Relaxed structures: NbN

Hydrostatic pressure was applied to NbN. The atoms and the lattice relaxed at each pressure.

NbN (P63/mmc), unstable to distortion according to a learned potential, relaxed in TM (VASP):
{"group": "P6_3/mmc", "cell": {"a": 2.967, "c": 11.291}, "sites": [["N", "2a", 0, 0, 0], ["N", "2c", "1/3", "2/3", 0.25], ["Nb", "4f", "1/3", "2/3", 0.6223]]}

NbN (P63/mmc), unstable to distortion according to a learned potential, relaxed in SCAN (VASP):
{"group": "P6_3/mmc", "cell": {"a": 2.971, "c": 11.263}, "sites": [["N", "2a", 0, 0, 0], ["N", "2c", "1/3", "2/3", 0.25], ["Nb", "4f", "1/3", "2/3", 0.6226]]}

NbN (P63/mmc), at 1.5 GPa, relaxed in r2SCAN (VASP):
{"group": "P6_3/mmc", "cell": {"a": 2.976, "c": 11.234}, "sites": [["N", "2a", 0, 0, 0], ["N", "2c", "1/3", "2/3", 0.25], ["Nb", "4f", "1/3", "2/3", 0.6224]]}

NbN (P63/mmc), at 1.5 GPa, relaxed in PBEsol (VASP):
{"group": "P6_3/mmc", "cell": {"a": 2.955, "c": 11.151}, "sites": [["N", "2a", 0, 0, 0], ["N", "2c", "1/3", "2/3", 0.25], ["Nb", "4f", "1/3", "2/3", 0.622]]}

NbN (P63/mmc), at 1.5 GPa, relaxed in TM (VASP):
{"group": "P6_3/mmc", "cell": {"a": 2.962, "c": 11.279}, "sites": [["N", "2a", 0, 0, 0], ["N", "2c", "1/3", "2/3", 0.25], ["Nb", "4f", "1/3", "2/3", 0.6223]]}

NbN (P63/mmc), at 1.5 GPa, relaxed in SCAN (VASP):
{"group": "P6_3/mmc", "cell": {"a": 2.965, "c": 11.253}, "sites": [["N", "2a", 0, 0, 0], ["N", "2c", "1/3", "2/3", 0.25], ["Nb", "4f", "1/3", "2/3", 0.6226]]}

NbN (P63/mmc), at 3 GPa, relaxed in r2SCAN (VASP):
{"group": "P6_3/mmc", "cell": {"a": 2.97, "c": 11.226}, "sites": [["N", "2a", 0, 0, 0], ["N", "2c", "1/3", "2/3", 0.25], ["Nb", "4f", "1/3", "2/3", 0.6224]]}

NbN (P63/mmc), at 3 GPa, relaxed in PBEsol (VASP):
{"group": "P6_3/mmc", "cell": {"a": 2.949, "c": 11.142}, "sites": [["N", "2a", 0, 0, 0], ["N", "2c", "1/3", "2/3", 0.25], ["Nb", "4f", "1/3", "2/3", 0.622]]}

NbN (P63/mmc), at 3 GPa, relaxed in TM (VASP):
{"group": "P6_3/mmc", "cell": {"a": 2.957, "c": 11.266}, "sites": [["N", "2a", 0, 0, 0], ["N", "2c", "1/3", "2/3", 0.25], ["Nb", "4f", "1/3", "2/3", 0.6223]]}

NbN (P63/mmc), at 3 GPa, relaxed in SCAN (VASP):
{"group": "P6_3/mmc", "cell": {"a": 2.959, "c": 11.243}, "sites": [["N", "2a", 0, 0, 0], ["N", "2c", "1/3", "2/3", 0.25], ["Nb", "4f", "1/3", "2/3", 0.6226]]}

NbN (P63/mmc), at 6 GPa, relaxed in r2SCAN (VASP):
{"group": "P6_3/mmc", "cell": {"a": 2.959, "c": 11.207}, "sites": [["N", "2a", 0, 0, 0], ["N", "2c", "1/3", "2/3", 0.25], ["Nb", "4f", "1/3", "2/3", 0.6225]]}

NbN (P63/mmc), at 6 GPa, relaxed in PBEsol (VASP):
{"group": "P6_3/mmc", "cell": {"a": 2.939, "c": 11.124}, "sites": [["N", "2a", 0, 0, 0], ["N", "2c", "1/3", "2/3", 0.25], ["Nb", "4f", "1/3", "2/3", 0.622]]}

NbN (P63/mmc), at 6 GPa, relaxed in TM (VASP):
{"group": "P6_3/mmc", "cell": {"a": 2.946, "c": 11.246}, "sites": [["N", "2a", 0, 0, 0], ["N", "2c", "1/3", "2/3", 0.25], ["Nb", "4f", "1/3", "2/3", 0.6223]]}

NbN (P63/mmc), at 6 GPa, relaxed in SCAN (VASP):
{"group": "P6_3/mmc", "cell": {"a": 2.95, "c": 11.218}, "sites": [["N", "2a", 0, 0, 0], ["N", "2c", "1/3", "2/3", 0.25], ["Nb", "4f", "1/3", "2/3", 0.6226]]}
